Crystal record: Cs3FI2 (P-3m1)

This crystal was derived from Cs3FBr2 (P-3m1) by replacing Br by I.

Method
The geometry is from HSE06 (VASP, 520 eV cutoff) under symmetry constraints. Values from r2SCAN (VASP) and the machine-learned potential SevenNet-0 follow a separate relaxation.

Computing times, on virtual CPUs of a shared AMD EPYC server
Method | k-points | One run
HSE06 (VASP) | 5×5×2 | not given
r2SCAN (VASP) | 7×7×2 | not given
rSCAN (GPAW) | 7×7×2 | 3 min on 2 CPUs
TASK (VASP) | 7×7×2 | not given
DD-r2SCANH (VASP) | 4×4×1 | not given
HSE06+BSE (VASP) | 6×6×2 | not given
SevenNet-0 | n/a | under 1 s on 1 CPU
One run is the wall time to compute the 6-atom cell from scratch, at fixed geometry with those k-points, plus any analysis of its bands, orbitals and charges, which differs between methods. One run of DD-r2SCANH (VASP) leaves out the run for its permittivity. Semilocal runs correct the energies, forces and stresses of HSE06 (VASP) for a coarse k-mesh, and a single run's time leaves them out. The time of a method with +BSE in its name includes its semilocal bands and screening, but not the run whose gap it borrows.

A machine-learned potential finds that this structure, once disturbed, distorts and gains at least 24 meV per atom. Spin-orbit coupling is left out of the properties listed below, though the crystal holds I. The formation energy's elemental references include the I2 molecule.

Structure
The crystal is trigonal, P-3m1 (No. 164), with a = 4.998 Å, c = 12.945 Å. Its sites are F 1b (0, 0, 1/2); I 2d (2/3, 1/3, 0.1923); Cs 1a (0, 0, 0), 2d (1/3, 2/3, 0.3839).

Properties
Band gap (eV): HSE06 gives 4.77, r2SCAN gives 4.32
Formation energy (eV/atom): HSE06 gives −2.004, r2SCAN gives −2.151, SevenNet-0 gives −1.945
Volume per atom (Å³): HSE06 gives 46.68, r2SCAN gives 45.66, SevenNet-0 gives 47.18
Bulk modulus (GPa): SevenNet-0 gives 14

In HSE06 the gap is direct; the valence edge is mainly I p; the conduction edge is mainly I s and Cs s. TASK in the program VASP disagrees on the band gap, giving 6.62 eV. Local-orbital PBEsol in the program SIESTA disagrees on the volume per atom, giving 41.18 Å³. TASK in the program GPAW has no result, as it didn't converge within the allowed steps. Excitons were added by the Bethe-Salpeter equation (HSE06+BSE, in VASP), on PBEsol bands moved rigidly to the gap of HSE06. The equation's k-mesh and limited bands can put its refractive index 5% off, or 10% near the absorption edge. HSE06's gap is often 1 to 3 eV too narrow in a wide-gap crystal, and about 1 eV in a thin film, which puts the excitons too low by as much, and an index up to 15% too high. In HSE06+BSE, the mean refractive index at 589 nm is 1.85.

Stability
At 0 K, PBEsol in the program GPAW finds no imaginary vibration at the zone centre, though SevenNet-0 finds it unstable, with imaginary vibration in a supercell of 24 atoms (down to 34i cm⁻¹).